Relaxed structures: ThRhGa

One point defect at a time was put into ThRhGa: Ga-on-Rh antisite (next to 3 Ga and 6 Th); Th-on-Rh antisite (next to 3 Ga and 6 Th); Th-on-Rh antisite (next to 6 Ga and 3 Th). The perfect cell has 27 atoms. Its lattice was held, and the atoms relaxed.

ThRhGa (P31m), relaxed in r2SCAN:
{"group": "P31m", "cell": {"a": 7.182, "c": 4.093}, "sites": [["Ga", "3c", 0, 0.2331, 0.9997], ["Rh", "1a", 0, 0, 0.5], ["Rh", "2b", "1/3", "2/3", 0.0006], ["Th", "3c", 0, 0.5841, 0.4999]]}

ThRhGa (P31m), relaxed in PBEsol:
{"group": "P31m", "cell": {"a": 7.094, "c": 4.076}, "sites": [["Ga", "3c", 0, 0.7649, 0.0002], ["Rh", "1a", 0, 0, 0.4999], ["Rh", "2b", "1/3", "2/3", 0.9996], ["Th", "3c", 0, 0.4158, 0.5001]]}

A neutral Ga-on-Rh antisite (next to 3 Ga and 6 Th) in ThRhGa (P31m), 27-atom cell, relaxed in r2SCAN:
{"group": "R3", "cell": {"a": 12.439, "c": 12.279}, "sites": [["Ga", "3a", 0, 0, 0.0007], ["Ga", "9b", 0.0715, 0.5852, 0.3304], ["Ga", "9b", 0.0765, 0.5881, 0.0014], ["Ga", "9b", 0.0777, 0.8258, 0.0014], ["Rh", "3a", 0, 0, 0.3369], ["Rh", "3a", 0, 0, 0.662], ["Rh", "9b", 0.0004, 0.3279, 0.0004], ["Rh", "9b", 0.0037, 0.6693, 0.8332], ["Th", "9b", 0.1923, 0.4687, 0.843], ["Th", "9b", 0.1937, 0.4704, 0.4907], ["Th", "9b", 0.1944, 0.4701, 0.1664]]}

A neutral Ga-on-Rh antisite (next to 3 Ga and 6 Th) in ThRhGa (P31m), 27-atom cell, relaxed in PBEsol:
{"group": "R3", "cell": {"a": 12.288, "c": 12.229}, "sites": [["Ga", "3a", 0, 0, 0.0006], ["Ga", "9b", 0.0731, 0.5851, 0.3306], ["Ga", "9b", 0.0772, 0.5874, 0.0013], ["Ga", "9b", 0.078, 0.826, 0.0013], ["Rh", "3a", 0, 0, 0.3361], ["Rh", "3a", 0, 0, 0.6627], ["Rh", "9b", 0.0002, 0.3279, 0.0004], ["Rh", "9b", 0.0032, 0.6689, 0.8332], ["Th", "9b", 0.1922, 0.4687, 0.8422], ["Th", "9b", 0.1934, 0.4703, 0.4915], ["Th", "9b", 0.1944, 0.4703, 0.1664]]}

A neutral Th-on-Rh antisite (next to 3 Ga and 6 Th) in ThRhGa (P31m), 27-atom cell, relaxed in r2SCAN:
{"group": "R3", "cell": {"a": 12.439, "c": 12.279}, "sites": [["Ga", "9b", 0.0709, 0.593, 0.6691], ["Ga", "9b", 0.0748, 0.585, 0.3337], ["Ga", "9b", 0.0783, 0.8262, 0.3328], ["Rh", "3a", 0, 0, 0.3325], ["Rh", "3a", 0, 0, 0.6662], ["Rh", "9b", 0.0023, 0.6763, 0.5009], ["Rh", "9b", 0.0049, 0.3248, 0.9996], ["Th", "3a", 0, 0, 0.9975], ["Th", "9b", 0.1895, 0.4633, 0.4871], ["Th", "9b", 0.1926, 0.4647, 0.8439], ["Th", "9b", 0.1927, 0.0561, 0.5008]]}

A neutral Th-on-Rh antisite (next to 3 Ga and 6 Th) in ThRhGa (P31m), 27-atom cell, relaxed in PBEsol:
{"group": "R3", "cell": {"a": 12.288, "c": 12.229}, "sites": [["Ga", "9b", 0.0697, 0.5909, 0.6688], ["Ga", "9b", 0.0755, 0.5847, 0.3337], ["Ga", "9b", 0.0795, 0.8276, 0.3327], ["Rh", "3a", 0, 0, 0.3329], ["Rh", "3a", 0, 0, 0.6665], ["Rh", "9b", 0.0022, 0.6753, 0.5007], ["Rh", "9b", 0.0047, 0.3263, 0.9998], ["Th", "3a", 0, 0, 0.9971], ["Th", "9b", 0.1889, 0.4636, 0.4881], ["Th", "9b", 0.1927, 0.4656, 0.8428], ["Th", "9b", 0.1929, 0.0559, 0.5011]]}

A neutral Th-on-Rh antisite (next to 6 Ga and 3 Th) in ThRhGa (P31m), 27-atom cell, relaxed in r2SCAN:
{"group": "R3m", "cell": {"a": 12.439, "c": 12.279}, "sites": [["Ga", "9b", 0.0747, 0.1494, 0.6647], ["Ga", "9b", 0.0904, 0.1808, 0.9952], ["Ga", "9b", 0.0914, 0.1827, 0.3446], ["Rh", "3a", 0, 0, 0.4857], ["Rh", "3a", 0, 0, 0.8475], ["Rh", "18c", 0.0001, 0.3265, 0.6654], ["Th", "3a", 0, 0, 0.1735], ["Th", "9b", 0.1888, 0.3777, 0.8233], ["Th", "9b", 0.1959, 0.3918, 0.1649], ["Th", "9b", 0.1978, 0.3956, 0.5078]]}

A neutral Th-on-Rh antisite (next to 6 Ga and 3 Th) in ThRhGa (P31m), 27-atom cell, relaxed in PBEsol:
{"group": "R3m", "cell": {"a": 12.288, "c": 12.229}, "sites": [["Ga", "9b", 0.0754, 0.1509, 0.6644], ["Ga", "9b", 0.0898, 0.1796, 0.9948], ["Ga", "9b", 0.0907, 0.1814, 0.3449], ["Rh", "3a", 0, 0, 0.487], ["Rh", "3a", 0, 0, 0.8459], ["Rh", "18c", 0.0068, 0.34, 0.332], ["Th", "3a", 0, 0, 0.1731], ["Th", "9b", 0.1892, 0.3784, 0.8243], ["Th", "9b", 0.1954, 0.3907, 0.165], ["Th", "9b", 0.1976, 0.3951, 0.5072]]}
